Orthorhombic VPtSi from first principles

This crystal was built from HfPtSi (Pnma) by replacing Hf by V.

The geometry is from r2SCAN (VASP, 500 eV cutoff) under symmetry constraints. Values from PBEsol (VASP) follow a separate relaxation.

Computing times, on virtual CPUs of a shared Intel Xeon server
Method | k-points | One run
r2SCAN (VASP) | 5×8×4 | 4 min on 6 CPUs
PBEsol (VASP) | 5×8×4 | 5.6 min on 2 CPUs
MGGAC (VASP) | 5×8×4 | 7.6 min on 4 CPUs
HSE06 (VASP) | 3×4×2 | 56 min on 16 CPUs
One run is the wall time to compute the 12-atom cell from scratch, at fixed geometry with those k-points, plus any analysis of its bands, orbitals and charges, which differs between methods.

r2SCAN tends to overstate a metal's moments. The density of states is a broadened average over interpolated bands, and can be 20% or more from the value at the Fermi level itself. Bulk VPtSi was computed with parallel spins. At its relaxed geometry under PBEsol, one antiparallel start ends about 20 meV per magnetic atom lower, so the moment, gap and stability given are not the ground state's. That test may not hold for r2SCAN, which finds much larger moments.

data_VPtSi
_symmetry_space_group_name_H-M 'Pnma'
_symmetry_Int_Tables_number 62
_cell_length_a 6.133
_cell_length_b 3.825
_cell_length_c 7.213
_cell_angle_alpha 90
_cell_angle_beta 90
_cell_angle_gamma 90
loop_
_atom_site_label
_atom_site_fract_x
_atom_site_fract_y
_atom_site_fract_z
Si1 0.2495 0.25 0.1207
V1 0.0295 0.25 0.8259
Pt1 0.1494 0.25 0.4351

Property | r2SCAN | PBEsol
Formation energy (eV/atom) | −0.723 | −0.688
Spin moment per atom (μB) | 0.35 | 0.29
Volume per atom (Å³) | 14.10 | 13.83
Density of states within 0.4 eV of E_F (states/eV per atom) | 0.50 | 0.72

It has no band gap in r2SCAN, and the states at the Fermi level are mainly V d. LDA in the program GPAW disagrees on the spin moment per atom, giving 0.11 μB.

The measured lattice constant b is 3.8096 Å (Ackerbauer, 2009), while r2SCAN gives 3.825 Å. The measured lattice constant a is 6.1719 Å (Ackerbauer, 2009), while r2SCAN gives 6.133 Å. The measured lattice constant c is 7.2182 Å (Ackerbauer, 2009), while r2SCAN gives 7.213 Å. The measured volume per atom is 14.14 Å³ (Ackerbauer, 2009), while r2SCAN gives 14.10 Å³.